Relaxed structures: Al2Cu

In Al2Cu, every Cu atom was replaced by Rh or Au. Each began in the structure of Al2Cu, and the atoms and the lattice relaxed within its symmetry.

Al2Rh (P4/mmm), relaxed in PBEsol (VASP):
{"group": "P4/mmm", "cell": {"a": 4.229, "c": 2.78}, "sites": [["Al", "2f", 0, 0.5, 0], ["Rh", "1b", 0, 0, 0.5]]}

Al2Au (I4/mcm), held on the lattice of Al2Cu, relaxed in PBEsol (VASP):
{"group": "I4/mcm", "cell": {"a": 5.996, "c": 4.832}, "sites": [["Al", "8h", 0.1468, 0.3532, 0.5], ["Au", "4a", 0, 0, 0.25]]}
